Relaxed structures: Mg6SiSn2

Films of Mg6SiSn2 with (001) faces were cut to different thicknesses. Each has the bulk's composition, and bare surfaces. Indices refer to the conventional cell of the ordered crystal (Immm). On the cubic axes of the simpler crystal in which Si and Sn aren't told apart, (001) is of the type {110}. The in-plane lattice was held at the bulk's, and all atoms relaxed.

The (001) surface of Mg6SiSn2 (Immm), 7.0 Å film, relaxed in PBEsol (VASP):
9
Lattice="4.6745 0 0 0 6.608 0 0 0 17.6488" pbc="T T F"
Sn 0 0 6.235
Mg 2.337 1.526 6.749
Mg 2.337 5.082 6.749
Mg 0 1.613 8.824
Si 2.337 3.304 8.824
Mg 0 4.995 8.824
Mg 2.337 1.526 10.9
Mg 2.337 5.082 10.9
Sn 0 0 11.414

The (001) surface of Mg6SiSn2 (Immm), 14.0 Å film, relaxed in PBEsol (VASP):
18
Lattice="4.6745 0 0 0 6.608 0 0 0 24.6386" pbc="T T F"
Sn 0 0 6.348
Mg 2.337 1.548 6.73
Mg 2.337 5.06 6.73
Mg 0 1.689 8.8
Si 2.337 3.304 8.768
Mg 0 4.919 8.8
Mg 2.337 1.693 11.04
Mg 2.337 4.915 11.04
Sn 0 0 11.187
Sn 2.337 3.304 13.452
Mg 0 1.611 13.599
Mg 0 4.997 13.599
Mg 2.337 1.615 15.839
Mg 2.337 4.993 15.839
Si 0 0 15.87
Mg 0 1.756 17.909
Mg 0 4.852 17.909
Sn 2.337 3.304 18.291

The (001) surface of Mg6SiSn2 (Immm), 21.0 Å film, relaxed in PBEsol (VASP):
27
Lattice="4.6745 0 0 0 6.608 0 0 0 31.6284" pbc="T T F"
Sn 0 0 6.333
Mg 2.337 1.545 6.726
Mg 2.337 5.063 6.726
Mg 0 1.685 8.791
Si 2.337 3.304 8.77
Mg 0 4.923 8.791
Mg 2.337 1.689 11.044
Mg 2.337 4.92 11.044
Sn 0 0 11.169
Sn 2.337 3.304 13.479
Mg 0 1.599 13.582
Mg 0 5.01 13.582
Si 0 0 15.814
Mg 2.337 1.558 15.814
Mg 2.337 5.05 15.814
Mg 0 1.599 18.046
Mg 0 5.01 18.046
Sn 2.337 3.304 18.149
Sn 0 0 20.459
Mg 2.337 1.689 20.585
Mg 2.337 4.92 20.585
Mg 0 1.685 22.837
Mg 0 4.923 22.837
Si 2.337 3.304 22.858
Mg 2.337 1.545 24.902
Mg 2.337 5.063 24.902
Sn 0 0 25.296
